Relaxed structures: Y4NS3

In Y4NS3, every N atom was replaced by O or Sb. Each began in the structure of Y4NS3, and the atoms and the lattice relaxed within its symmetry.

Y4NS3 (Cmmm), relaxed in PBEsol (our DFT code):
{"group": "Cmmm", "cell": {"a": 7.638, "b": 10.661, "c": 3.713}, "sites": [["N", "2c", 0, 0.5, 0.5], ["S", "2d", 0, 0, 0.5], ["S", "4e", 0.25, 0.25, 0], ["Y", "4g", 0.2174, 0.5, 0], ["Y", "4j", 0, 0.2702, 0.5]]}

Y4NS3 (Cmmm), relaxed in LDA (VASP):
{"group": "Cmmm", "cell": {"a": 7.582, "b": 10.583, "c": 3.685}, "sites": [["N", "2c", 0, 0.5, 0.5], ["S", "2d", 0, 0, 0.5], ["S", "4e", 0.25, 0.25, 0], ["Y", "4g", 0.2175, 0.5, 0], ["Y", "4j", 0, 0.2701, 0.5]]}

Y4NS3 (Cmmm), relaxed in MS-B86bl (VASP):
{"group": "Cmmm", "cell": {"a": 7.751, "b": 10.824, "c": 3.766}, "sites": [["N", "2c", 0, 0.5, 0.5], ["S", "2d", 0, 0, 0.5], ["S", "4e", 0.25, 0.25, 0], ["Y", "4g", 0.2156, 0.5, 0], ["Y", "4j", 0, 0.2721, 0.5]]}

Y4NS3 (Cmmm), relaxed in rSCAN (VASP):
{"group": "Cmmm", "cell": {"a": 7.713, "b": 10.774, "c": 3.752}, "sites": [["N", "2c", 0, 0.5, 0.5], ["S", "2d", 0, 0, 0.5], ["S", "4e", 0.25, 0.25, 0], ["Y", "4g", 0.216, 0.5, 0], ["Y", "4j", 0, 0.2714, 0.5]]}

Y4NS3 (Cmmm), relaxed in HISS (our DFT code):
{"group": "Cmmm", "cell": {"a": 7.683, "b": 10.742, "c": 3.742}, "sites": [["N", "2c", 0, 0.5, 0.5], ["S", "2d", 0, 0, 0.5], ["S", "4e", 0.25, 0.25, 0], ["Y", "4g", 0.2154, 0.5, 0], ["Y", "4j", 0, 0.2717, 0.5]]}

Y4NS3 (Cmmm), relaxed in HSE06 (our DFT code):
{"group": "Cmmm", "cell": {"a": 7.692, "b": 10.75, "c": 3.744}, "sites": [["N", "2c", 0, 0.5, 0.5], ["S", "2d", 0, 0, 0.5], ["S", "4e", 0.25, 0.25, 0], ["Y", "4g", 0.2158, 0.5, 0], ["Y", "4j", 0, 0.2717, 0.5]]}

Y4OS3 (Cmmm), relaxed in PBEsol (our DFT code):
{"group": "Cmmm", "cell": {"a": 7.541, "b": 10.614, "c": 3.734}, "sites": [["O", "2c", 0, 0.5, 0.5], ["S", "2d", 0, 0, 0.5], ["S", "4e", 0.25, 0.25, 0], ["Y", "4g", 0.2232, 0.5, 0], ["Y", "4j", 0, 0.2667, 0.5]]}

Y4OS3 (Cmmm), relaxed in LDA (VASP):
{"group": "Cmmm", "cell": {"a": 7.486, "b": 10.535, "c": 3.706}, "sites": [["O", "2c", 0, 0.5, 0.5], ["S", "2d", 0, 0, 0.5], ["S", "4e", 0.25, 0.25, 0], ["Y", "4g", 0.2223, 0.5, 0], ["Y", "4j", 0, 0.2673, 0.5]]}

Y4OS3 (Cmmm), relaxed in HISS (our DFT code):
{"group": "Cmmm", "cell": {"a": 7.61, "b": 10.694, "c": 3.752}, "sites": [["O", "2c", 0, 0.5, 0.5], ["S", "2d", 0, 0, 0.5], ["S", "4e", 0.25, 0.25, 0], ["Y", "4g", 0.2203, 0.5, 0], ["Y", "4j", 0, 0.2689, 0.5]]}

Y4OS3 (Cmmm), relaxed in HSE06 (our DFT code):
{"group": "Cmmm", "cell": {"a": 7.616, "b": 10.704, "c": 3.756}, "sites": [["O", "2c", 0, 0.5, 0.5], ["S", "2d", 0, 0, 0.5], ["S", "4e", 0.25, 0.25, 0], ["Y", "4g", 0.2207, 0.5, 0], ["Y", "4j", 0, 0.2691, 0.5]]}

Y4SbS3 (Cmmm), relaxed in PBEsol (our DFT code):
{"group": "Cmmm", "cell": {"a": 8.019, "b": 11.279, "c": 3.965}, "sites": [["S", "2d", 0, 0, 0.5], ["S", "4e", 0.25, 0.25, 0], ["Sb", "2c", 0, 0.5, 0.5], ["Y", "4g", 0.2269, 0, 0], ["Y", "4j", 0, 0.2391, 0.5]]}

Y4SbS3 (Cmmm), relaxed in LDA (VASP):
{"group": "Cmmm", "cell": {"a": 7.961, "b": 11.197, "c": 3.936}, "sites": [["S", "2d", 0, 0, 0.5], ["S", "4e", 0.25, 0.25, 0], ["Sb", "2c", 0, 0.5, 0.5], ["Y", "4g", 0.2269, 0, 0], ["Y", "4j", 0, 0.2391, 0.5]]}

Y4SbS3 (Cmmm), relaxed in MS-B86bl (VASP):
{"group": "Cmmm", "cell": {"a": 8.132, "b": 11.443, "c": 4.026}, "sites": [["S", "2d", 0, 0, 0.5], ["S", "4e", 0.25, 0.25, 0], ["Sb", "2c", 0, 0.5, 0.5], ["Y", "4g", 0.2275, 0, 0], ["Y", "4j", 0, 0.2396, 0.5]]}

Y4SbS3 (Cmmm), relaxed in rSCAN (VASP):
{"group": "Cmmm", "cell": {"a": 8.106, "b": 11.409, "c": 4.017}, "sites": [["S", "2d", 0, 0, 0.5], ["S", "4e", 0.25, 0.25, 0], ["Sb", "2c", 0, 0.5, 0.5], ["Y", "4g", 0.2271, 0, 0], ["Y", "4j", 0, 0.2392, 0.5]]}

Y4SbS3 (Cmmm), relaxed in HISS (our DFT code):
{"group": "Cmmm", "cell": {"a": 8.078, "b": 11.373, "c": 4.008}, "sites": [["S", "2d", 0, 0, 0.5], ["S", "4e", 0.25, 0.25, 0], ["Sb", "2c", 0, 0.5, 0.5], ["Y", "4g", 0.2273, 0, 0], ["Y", "4j", 0, 0.2395, 0.5]]}

Y4SbS3 (Cmmm), relaxed in HSE06 (our DFT code):
{"group": "Cmmm", "cell": {"a": 8.087, "b": 11.378, "c": 4.006}, "sites": [["S", "2d", 0, 0, 0.5], ["S", "4e", 0.25, 0.25, 0], ["Sb", "2c", 0, 0.5, 0.5], ["Y", "4g", 0.2268, 0, 0], ["Y", "4j", 0, 0.2393, 0.5]]}
